Relaxed structures: Ga5AlN4P2

The amount of C in Ga5AlN4P2 was varied, by putting it in place of one N atom (site 1 of 4) in cells of 36, 24 and 12 atoms. In each cell the atoms and the lattice relaxed.

Ga5AlN4P2 (Cm), relaxed in rSCAN (GPAW):
{"group": "Cm", "cell": {"a": 12.646, "b": 3.406, "c": 8.129, "beta": 106.03}, "sites": [["Al", "2a", 0.0895, 0.5, 0.7465], ["Ga", "2a", 0.0548, 0.5, 0.1118], ["Ga", "2a", 0.2128, 0, 0.4208], ["Ga", "2a", 0.27, 0, 0.0188], ["Ga", "2a", 0.3979, 0.5, 0.7914], ["Ga", "2a", 0.4738, 0.5, 0.4129], ["N", "2a", 0.0182, 0, 0.6763], ["N", "2a", 0.07, 0, 0.2486], ["N", "2a", 0.173, 0.5, 0.9784], ["N", "2a", 0.4086, 0, 0.9293], ["P", "2a", 0.224, 0.5, 0.6062], ["P", "2a", 0.3572, 0, 0.3089]]}

C substituting for N (site 1 of 4) in Ga5AlN4P2 (Cm), 8.33% C, relaxed in PBE (VASP):
36
Lattice="-2.1883 0 7.944 6.4111 -5.0427 -0.0147 6.4111 5.0427 -0.0147" pbc="T T T"
N 10.588 -1.69 0.15
N 4.131 0 0.174
N 10.588 1.69 0.15
N 7.412 -3.382 0.537
C 7.416 0 0.536
N 7.412 3.382 0.537
Ga 7.229 -1.665 1.617
Ga 0.828 0 1.65
Ga 7.229 1.665 1.617
Al 4.685 -3.359 2.002
Al 4.727 0 1.988
Al 4.685 3.359 2.002
N 5.458 -1.696 2.605
N 11.877 0 2.573
N 5.458 1.696 2.605
P 9.044 -1.705 3.071
P 2.652 0 3.086
P 9.044 1.705 3.071
Ga 2.43 -1.679 4.624
Ga 5.462 -1.677 4.63
Ga -0.947 0 4.649
Ga 8.847 0 4.574
Ga 2.43 1.679 4.624
Ga 5.462 1.677 4.63
P 6.764 -3.359 5.506
P 6.786 0 5.485
P 6.764 3.359 5.506
N 3.877 -1.688 5.901
N 10.288 0 5.892
N 3.877 1.688 5.901
Ga 3.776 -3.356 7.044
Ga 3.776 3.356 7.044
Ga 3.82 0 7.055
Ga 0.806 -1.676 7.818
Ga 7.177 0 7.81
Ga 0.806 1.676 7.818

C substituting for N (site 1 of 4) in Ga5AlN4P2 (Cm), 12.5% C, relaxed in PBE (VASP):
24
Lattice="-6.4365 1.6657 0.0063 -0.0003 6.6619 0 2.1866 -3.331 -7.9851" pbc="T T T"
N -0.077 -1.672 -7.806
N -0.049 1.672 -7.797
C -3.248 -0.001 -7.429
N -3.24 3.332 -7.427
Ga -3.436 1.653 -6.343
Ga -3.427 5.009 -6.338
Al 0.498 -1.669 -5.985
Al 0.449 1.668 -5.955
N 1.229 0.014 -5.345
N 1.238 3.316 -5.34
P -1.617 1.689 -4.882
P -1.586 4.972 -4.906
Ga -1.8 -0.015 -3.349
Ga -5.208 1.674 -3.321
Ga -1.792 3.346 -3.313
Ga -5.214 4.988 -3.316
P -3.865 3.334 -2.416
P -3.877 6.659 -2.42
N -0.354 -0.01 -2.066
N -0.346 3.343 -2.042
Ga -0.417 1.662 -0.875
Ga -0.437 5.001 -0.883
Ga -3.473 3.323 -0.082
Ga -3.426 6.668 -0.108

C substituting for N (site 1 of 4) in Ga5AlN4P2 (Cm), 25% C, relaxed in PBE (VASP):
12
Lattice="0 -3.2823 0 -6.4879 1.6412 -0.0146 2.178 0 -8.0654" pbc="T T T"
N -0.073 -1.641 -7.89
C -3.282 0 -7.55
Ga -3.507 -1.641 -6.385
Al 0.448 -1.641 -6.05
N 1.208 0 -5.371
P -1.642 -1.641 -4.972
Ga -5.272 -1.641 -3.378
Ga -1.813 0 -3.357
P -3.885 0 -2.448
N -0.356 0 -2.109
Ga -0.42 -1.641 -0.887
Ga -3.476 0 -0.093

C substituting for N (site 1 of 4) in Ga5AlN4P2 (Cm), 25% C, relaxed in rSCAN (GPAW):
12
Lattice="0 -3.2634 0 -6.4637 1.6317 -0.0173 2.1664 0 -8.0357" pbc="T T T"
N -0.071 -1.632 -7.858
C -3.268 0 -7.534
Ga -3.494 -1.632 -6.352
Al 0.452 -1.632 -6.032
N 1.197 0 -5.353
P -1.625 -1.632 -4.96
Ga -5.263 -1.632 -3.363
Ga -1.814 0 -3.35
P -3.88 0 -2.441
N -0.36 0 -2.09
Ga -0.432 -1.632 -0.885
Ga -3.453 0 -0.102
